Relaxed structures: Mn2O3

In Mn2O3, every Mn atom was replaced by Ni or Ga. Each began in the structure of Mn2O3, and the atoms and the lattice relaxed within its symmetry.

Ni2O3 (Cmcm), spin-polarized, unstable to distortion according to a learned potential, relaxed in r2SCAN (VASP):
{"group": "Cmcm", "cell": {"a": 2.807, "b": 9.158, "c": 6.803}, "sites": [["Ni", "4a", 0, 0, 0], ["Ni", "4c", 0, 0.2748, 0.75], ["O", "4c", 0, 0.0819, 0.25], ["O", "8f", 0, 0.3667, 0.0519]]}

Ni2O3 (Cmcm), spin-polarized, unstable to distortion according to a learned potential, relaxed in PBEsol (VASP):
{"group": "Cmcm", "cell": {"a": 2.792, "b": 9.126, "c": 6.704}, "sites": [["Ni", "4a", 0, 0, 0], ["Ni", "4c", 0, 0.2672, 0.75], ["O", "4c", 0, 0.0895, 0.25], ["O", "8f", 0, 0.364, 0.0553]]}

Ga2O3 (Cmcm), held on the lattice of Mn2O3, relaxed in r2SCAN (VASP):
{"group": "Cmcm", "cell": {"a": 2.853, "b": 9.439, "c": 7.04}, "sites": [["Ga", "4a", 0, 0, 0], ["Ga", "4c", 0, 0.2515, 0.75], ["O", "4c", 0, 0.1056, 0.25], ["O", "8f", 0, 0.3626, 0.072]]}

Ga2O3 (Cmcm), held on the lattice of Mn2O3, relaxed in PBEsol (VASP):
{"group": "Cmcm", "cell": {"a": 2.805, "b": 9.302, "c": 7.008}, "sites": [["Ga", "4a", 0, 0, 0], ["Ga", "4c", 0, 0.2506, 0.75], ["O", "4c", 0, 0.1035, 0.25], ["O", "8f", 0, 0.3606, 0.072]]}
